Crystal record: Rb2PdNi3O6 (C2/m)

The starting structure is that of KPd2O3 (R-3m), with the Pd on one of its sites replaced by Ni, and K replaced by Rb.

Method
VASP relaxed the atoms and the lattice in PBE+U, with PBE PAW potentials (O, Ni_pv, Rb_sv, Pd), a 520 eV cutoff, Gaussian smearing of 0.05 eV, U = 6.2 eV on Ni d and 5×5×5 k-points along the computed cell's own vectors. r2SCAN was run once at that geometry, with no U, from the same starting spins. The spins are collinear and spin–orbit coupling is left out, so no moment has an orbital part. An atom's moment is the part within a sphere round it, so the atoms' moments needn't add up to the cell's. In a test, such moments on V to Ni lay typically 0.2 to 0.4 μB from measured ordered moments. In a test, a search of spin orders like the one below ended with antiparallel spins for three in four known antiferromagnets, and with parallel ones for seven in eight ferromagnets.

Computing times, on virtual CPUs of a shared Intel Xeon server
Method | k-points | Work | Runs | Total CPU time
PBE+U (VASP) | 5×5×5 | 1 cell of 12 atoms, relaxed | 16 | 35 h
r2SCAN (VASP) | 5×5×5 | 1 cell of 12 atoms, fixed geometry | 1 | 2.4 h
A total includes any relaxation, mostly from another method's geometry, and further runs for band edges, spin states, other properties or references, whose cells and meshes can differ.

The relaxed crystal lies within 0.1 Å of the higher symmetry R-3m. In a test of crystals so near a higher symmetry, about one in twenty had stopped over 1 meV per atom short of its minimum. The PBE+U formation energy is against the pure elements, each relaxed by the same method but with no U on Ni. It includes the fitted corrections of Wang et al. (2021) that the Materials Project uses: −0.687 eV for each O and −2.541 eV for each Ni. In a test on known compounds, such values lay typically 0.05 eV per atom from measured enthalpies, and over 0.18 in one case of ten. It doesn't show whether the crystal is stable against other compounds.

Results
Net spin moment of the 12-atom cell: PBE+U gives 2.00 μB, r2SCAN gives 0.00 μB
Formation energy: PBE+U gives −1.163 eV/atom
Volume: PBE+U gives 17.28 Å³ per atom

In PBE+U the state given has antiparallel spins that don't cancel, and a gap at the computed k-points. Its spins started with sizes of 3 μB on Ni. The crystal was first relaxed from a start with parallel spins, and two other patterns of signs were then tried at that geometry. The lower lay 44 meV per atom of Ni below the first state, so it was relaxed in its turn and is the one given. The first had parallel spins, with a net moment of 6.00 μB for this cell. An order that wasn't tried may lie lower. The same was done from low starting moments on Ni, which ended 44 meV per atom higher, with no moment on Ni. The relaxation kept the symmetry of the atoms and their starting spins. Any distortions of under 0.02 Å were then averaged out. The crystal started in the space group R-3m and ended in C2/m. That change may belong to this one state at 0 K, and need not be seen in a sample. r2SCAN reached another spin state than PBE+U did.

Structure
The crystal is monoclinic (C2/m). Its 12-atom cell in fractional coordinates:
a, b, c = 7.359, 7.359, 7.335 Å; α, β, γ = 48.89°, 48.89°, 49.05°
O 0.3901 0.8797 0.8771
O 0.8828 0.8828 0.3901
O 0.8797 0.3901 0.8771
O 0.6099 0.1203 0.1229
O 0.1172 0.1172 0.6099
O 0.1203 0.6099 0.1229
Ni 0.5 0 0.5
Ni 0 0.5 0.5
Ni 0.5 0.5 0
Rb 0.8312 0.8312 0.8332
Rb 0.1688 0.1688 0.1668
Pd 0 0 0

Spin moments in μB, in the same order of atoms:
PBE+U: 0.01 0.08 0.01 0.01 0.08 0.01 1.74 1.74 −1.72 0.00 0.00 0.00
r2SCAN: 0.00 0.00 0.00 0.00 0.00 0.00 0.03 0.03 −0.07 0.00 0.00 0.00